Relaxed structures: Al2PSb

Biaxial strain was applied to Al2PSb in the (001) plane. Positive strain is tensile. Indices refer to the conventional cell of the ordered crystal (Pmc21). The atoms and the rest of the lattice relaxed, so that the only stress is the imposed one.

Al2PSb (Pmc21), relaxed in r2SCAN (VASP):
{"group": "Pmc2_1", "cell": {"a": 4.101, "b": 7.115, "c": 6.753}, "sites": [["Al", "2a", 0, 0.3093, 0.0195], ["Al", "2b", 0.5, 0.1456, 0.4793], ["P", "2b", 0.5, 0.1589, 0.1249], ["Sb", "2a", 0, 0.3304, 0.6261]]}

Al2PSb (Pmc21), -1% biaxial strain in the (001) plane, relaxed in r2SCAN (VASP):
{"group": "Pmc2_1", "cell": {"a": 4.06, "b": 7.044, "c": 6.784}, "sites": [["Al", "2a", 0, 0.3094, 0.0187], ["Al", "2b", 0.5, 0.1456, 0.4779], ["P", "2b", 0.5, 0.1588, 0.1256], ["Sb", "2a", 0, 0.3303, 0.6275]]}

Al2PSb (Pmc21), -1% biaxial strain in the (001) plane, relaxed in PBEsol (VASP):
{"group": "Pmc2_1", "cell": {"a": 4.057, "b": 7.03, "c": 6.771}, "sites": [["Al", "2a", 0, 0.3092, 0.0192], ["Al", "2b", 0.5, 0.1456, 0.4775], ["P", "2b", 0.5, 0.1591, 0.1254], ["Sb", "2a", 0, 0.3302, 0.6277]]}

Al2PSb (Pmc21), -0.5% biaxial strain in the (001) plane, relaxed in r2SCAN (VASP):
{"group": "Pmc2_1", "cell": {"a": 4.08, "b": 7.08, "c": 6.768}, "sites": [["Al", "2a", 0, 0.3093, 0.0191], ["Al", "2b", 0.5, 0.1456, 0.4787], ["P", "2b", 0.5, 0.1589, 0.1252], ["Sb", "2a", 0, 0.3304, 0.6268]]}

Al2PSb (Pmc21), -0.5% biaxial strain in the (001) plane, relaxed in PBEsol (VASP):
{"group": "Pmc2_1", "cell": {"a": 4.078, "b": 7.065, "c": 6.753}, "sites": [["Al", "2a", 0, 0.3091, 0.0197], ["Al", "2b", 0.5, 0.1456, 0.4783], ["P", "2b", 0.5, 0.1591, 0.1249], ["Sb", "2a", 0, 0.3303, 0.6269]]}

Al2PSb (Pmc21), +0.5% biaxial strain in the (001) plane, relaxed in r2SCAN (VASP):
{"group": "Pmc2_1", "cell": {"a": 4.121, "b": 7.151, "c": 6.738}, "sites": [["Al", "2a", 0, 0.3092, 0.0198], ["Al", "2b", 0.5, 0.1455, 0.48], ["P", "2b", 0.5, 0.1589, 0.1245], ["Sb", "2a", 0, 0.3305, 0.6254]]}

Al2PSb (Pmc21), +0.5% biaxial strain in the (001) plane, relaxed in PBEsol (VASP):
{"group": "Pmc2_1", "cell": {"a": 4.119, "b": 7.136, "c": 6.718}, "sites": [["Al", "2a", 0, 0.309, 0.0206], ["Al", "2b", 0.5, 0.1456, 0.4798], ["P", "2b", 0.5, 0.1591, 0.1241], ["Sb", "2a", 0, 0.3306, 0.6254]]}

Al2PSb (Pmc21), +1% biaxial strain in the (001) plane, relaxed in r2SCAN (VASP):
{"group": "Pmc2_1", "cell": {"a": 4.142, "b": 7.187, "c": 6.724}, "sites": [["Al", "2a", 0, 0.3091, 0.0202], ["Al", "2b", 0.5, 0.1455, 0.4807], ["P", "2b", 0.5, 0.1589, 0.1242], ["Sb", "2a", 0, 0.3305, 0.6248]]}

Al2PSb (Pmc21), +1% biaxial strain in the (001) plane, relaxed in PBEsol (VASP):
{"group": "Pmc2_1", "cell": {"a": 4.139, "b": 7.172, "c": 6.701}, "sites": [["Al", "2a", 0, 0.3089, 0.021], ["Al", "2b", 0.5, 0.1456, 0.4805], ["P", "2b", 0.5, 0.1592, 0.1237], ["Sb", "2a", 0, 0.3307, 0.6246]]}

Al2PSb (Pmc21), +1% biaxial strain in the (001) plane, other dimensions held, relaxed in r2SCAN (VASP):
{"group": "Pmc2_1", "cell": {"a": 4.142, "b": 7.187, "c": 6.753}, "sites": [["Al", "2a", 0, 0.3092, 0.0198], ["Al", "2b", 0.5, 0.1455, 0.4804], ["P", "2b", 0.5, 0.1588, 0.1245], ["Sb", "2a", 0, 0.3304, 0.6251]]}

Al2PSb (Pmc21), +1% biaxial strain in the (001) plane, other dimensions held, relaxed in PBEsol (VASP):
{"group": "Pmc2_1", "cell": {"a": 4.139, "b": 7.172, "c": 6.735}, "sites": [["Al", "2a", 0, 0.309, 0.0206], ["Al", "2b", 0.5, 0.1455, 0.4801], ["P", "2b", 0.5, 0.1591, 0.1241], ["Sb", "2a", 0, 0.3304, 0.625]]}
